Relaxed structures: Fe5Co2Pt2Ni

Films of Fe5Co2Pt2Ni with (110) faces were cut to different thicknesses. Each has the bulk's composition, and bare surfaces. The in-plane lattice was held at the bulk's, and all atoms relaxed.

Fe5Co2Pt2Ni (P4mm), spin-polarized, relaxed in r2SCAN:
{"group": "P4mm", "cell": {"a": 2.765, "c": 16.328}, "sites": [["Co", "1b", 0.5, 0.5, 0.7183], ["Co", "1b", 0.5, 0.5, 0.8976], ["Fe", "1a", 0, 0, 0.178], ["Fe", "1a", 0, 0, 0.4028], ["Fe", "1a", 0, 0, 0.6272], ["Fe", "1a", 0, 0, 0.807], ["Fe", "1a", 0, 0, 0.986], ["Ni", "1b", 0.5, 0.5, 0.0763], ["Pt", "1b", 0.5, 0.5, 0.2894], ["Pt", "1b", 0.5, 0.5, 0.5174]]}

Fe5Co2Pt2Ni (P4mm), spin-polarized, relaxed in PBEsol:
{"group": "P4mm", "cell": {"a": 2.68, "c": 16.666}, "sites": [["Co", "1b", 0.5, 0.5, 0.7202], ["Co", "1b", 0.5, 0.5, 0.8953], ["Fe", "1a", 0, 0, 0.1787], ["Fe", "1a", 0, 0, 0.4019], ["Fe", "1a", 0, 0, 0.6259], ["Fe", "1a", 0, 0, 0.807], ["Fe", "1a", 0, 0, 0.9863], ["Ni", "1b", 0.5, 0.5, 0.0806], ["Pt", "1b", 0.5, 0.5, 0.29], ["Pt", "1b", 0.5, 0.5, 0.5142]]}

The (110) surface of Fe5Co2Pt2Ni (P4mm), 3.8 Å film, spin-polarized, relaxed in r2SCAN:
20
Lattice="16.3272 0 0 0 3.9085 0 0 0 14.8949" pbc="T T F"
Fe 0.32 1.954 6.42
Fe 3.219 1.954 6.436
Fe 6.094 1.954 6.381
Pt 7.757 0 6.489
Pt 11.477 0 6.518
Co 1.754 0 6.568
Co 4.684 0 6.561
Fe 9.637 1.954 6.56
Fe 13.382 1.954 6.622
Ni 15.148 0 6.662
Ni 15.148 1.954 8.233
Fe 9.637 0 8.335
Fe 13.382 0 8.272
Co 1.754 1.954 8.327
Co 4.684 1.954 8.334
Pt 7.757 1.954 8.406
Pt 11.477 1.954 8.377
Fe 0.32 0 8.475
Fe 3.219 0 8.459
Fe 6.094 0 8.514

The (110) surface of Fe5Co2Pt2Ni (P4mm), 3.8 Å film, spin-polarized, relaxed in PBEsol:
20
Lattice="16.6629 0 0 0 3.7899 0 0 0 14.8949" pbc="T T F"
Fe 3.272 1.895 6.439
Pt 7.902 0 6.505
Pt 11.74 0 6.526
Fe 0.376 1.895 6.455
Fe 6.158 1.895 6.45
Co 1.823 0 6.575
Co 4.719 0 6.567
Fe 9.835 1.895 6.63
Ni 15.495 0 6.683
Fe 13.664 1.895 6.673
Fe 13.664 0 8.222
Ni 15.495 1.895 8.212
Fe 9.835 0 8.265
Co 1.823 1.895 8.32
Co 4.719 1.895 8.328
Fe 0.376 0 8.44
Fe 6.158 0 8.445
Pt 7.902 1.895 8.39
Pt 11.74 1.895 8.369
Fe 3.272 0 8.456

The (110) surface of Fe5Co2Pt2Ni (P4mm), 5.7 Å film, spin-polarized, relaxed in r2SCAN:
30
Lattice="16.3272 0 0 0 3.9085 0 0 0 16.7898" pbc="T T F"
Fe 0.264 1.954 6.35
Fe 6.057 1.954 6.255
Fe 3.197 1.954 6.383
Co 1.737 0 6.476
Co 4.635 0 6.485
Pt 7.795 0 6.49
Pt 11.547 0 6.533
Fe 9.595 1.954 6.593
Ni 15.112 0 6.671
Fe 13.524 1.954 6.671
Fe 0.36 0 8.395
Fe 3.187 0 8.395
Fe 6.035 0 8.395
Fe 9.66 0 8.395
Fe 13.402 0 8.395
Co 1.741 1.954 8.395
Co 4.652 1.954 8.395
Pt 7.672 1.954 8.395
Pt 11.534 1.954 8.395
Ni 15.251 1.954 8.395
Ni 15.112 0 10.118
Fe 13.524 1.954 10.118
Fe 9.595 1.954 10.197
Co 1.737 0 10.313
Co 4.635 0 10.305
Pt 7.795 0 10.3
Pt 11.547 0 10.257
Fe 0.264 1.954 10.44
Fe 3.197 1.954 10.407
Fe 6.057 1.954 10.535

The (110) surface of Fe5Co2Pt2Ni (P4mm), 5.7 Å film, spin-polarized, relaxed in PBEsol:
30
Lattice="16.6629 0 0 0 3.7899 0 0 0 16.7898" pbc="T T F"
Fe 0.268 1.895 6.375
Fe 3.168 1.895 6.388
Co 1.711 0 6.523
Co 4.652 0 6.542
Pt 8.063 0 6.517
Pt 11.843 0 6.528
Fe 6.138 1.895 6.605
Fe 9.94 1.895 6.59
Ni 15.396 0 6.686
Fe 13.781 1.895 6.662
Fe 0.314 0 8.395
Fe 3.185 0 8.395
Fe 6.208 0 8.395
Fe 9.954 0 8.395
Fe 13.707 0 8.395
Co 1.709 1.895 8.395
Co 4.555 1.895 8.395
Pt 8.064 1.895 8.395
Pt 11.836 1.895 8.395
Ni 15.498 1.895 8.395
Ni 15.396 0 10.104
Fe 13.781 1.895 10.127
Co 4.652 0 10.247
Fe 6.138 1.895 10.185
Fe 9.94 1.895 10.2
Co 1.711 0 10.267
Pt 8.063 0 10.273
Pt 11.843 0 10.262
Fe 0.268 1.895 10.415
Fe 3.168 1.895 10.402

The (110) surface of Fe5Co2Pt2Ni (P4mm), 7.6 Å film, spin-polarized, relaxed in r2SCAN:
40
Lattice="16.3272 0 0 0 3.9085 0 0 0 18.6847" pbc="T T F"
Fe 6.062 1.954 6.234
Fe 0.236 1.954 6.317
Fe 3.16 1.954 6.296
Co 1.699 0 6.44
Co 4.618 0 6.425
Pt 7.818 0 6.463
Pt 11.643 0 6.54
Fe 9.645 1.954 6.566
Fe 13.515 1.954 6.631
Ni 15.046 0 6.667
Fe 0.329 0 8.338
Fe 3.175 0 8.322
Fe 6.03 0 8.295
Fe 9.677 0 8.35
Co 1.736 1.954 8.333
Co 4.623 1.954 8.33
Pt 7.731 1.954 8.369
Pt 11.549 1.954 8.381
Ni 15.208 1.954 8.409
Fe 13.444 0 8.475
Fe 13.444 1.954 10.21
Pt 7.731 0 10.316
Pt 11.549 0 10.303
Ni 15.208 0 10.276
Fe 0.329 1.954 10.347
Fe 9.677 1.954 10.335
Co 1.736 0 10.351
Co 4.623 0 10.355
Fe 3.175 1.954 10.363
Fe 6.03 1.954 10.39
Ni 15.046 1.954 12.017
Fe 9.645 0 12.119
Fe 13.515 0 12.054
Pt 11.643 1.954 12.145
Co 1.699 1.954 12.244
Pt 7.818 1.954 12.222
Co 4.618 1.954 12.26
Fe 0.236 0 12.367
Fe 3.16 0 12.389
Fe 6.062 0 12.451

The (110) surface of Fe5Co2Pt2Ni (P4mm), 7.6 Å film, spin-polarized, relaxed in PBEsol:
40
Lattice="16.6629 0 0 0 3.7899 0 0 0 18.6847" pbc="T T F"
Fe 3.21 1.895 6.352
Co 1.717 0 6.492
Co 4.695 0 6.53
Pt 8.007 0 6.522
Pt 11.875 0 6.534
Fe 0.237 1.895 6.459
Fe 6.16 1.895 6.591
Fe 9.932 1.895 6.571
Ni 15.354 0 6.741
Fe 13.761 1.895 6.695
Fe 3.204 0 8.331
Fe 9.947 0 8.323
Co 1.773 1.895 8.343
Fe 0.325 0 8.388
Fe 6.192 0 8.434
Co 4.593 1.895 8.375
Pt 8.089 1.895 8.396
Pt 11.788 1.895 8.393
Fe 13.688 0 8.453
Ni 15.42 1.895 8.452
Ni 15.42 0 10.232
Fe 13.688 1.895 10.232
Co 1.773 0 10.342
Co 4.593 0 10.31
Pt 8.089 0 10.288
Pt 11.788 0 10.292
Fe 0.325 1.895 10.297
Fe 6.192 1.895 10.25
Fe 3.204 1.895 10.354
Fe 9.947 1.895 10.362
Ni 15.354 1.895 11.943
Fe 13.761 0 11.99
Fe 6.16 0 12.094
Fe 9.932 0 12.113
Fe 0.237 0 12.226
Co 1.717 1.895 12.193
Co 4.695 1.895 12.155
Pt 8.007 1.895 12.163
Pt 11.875 1.895 12.151
Fe 3.21 0 12.333
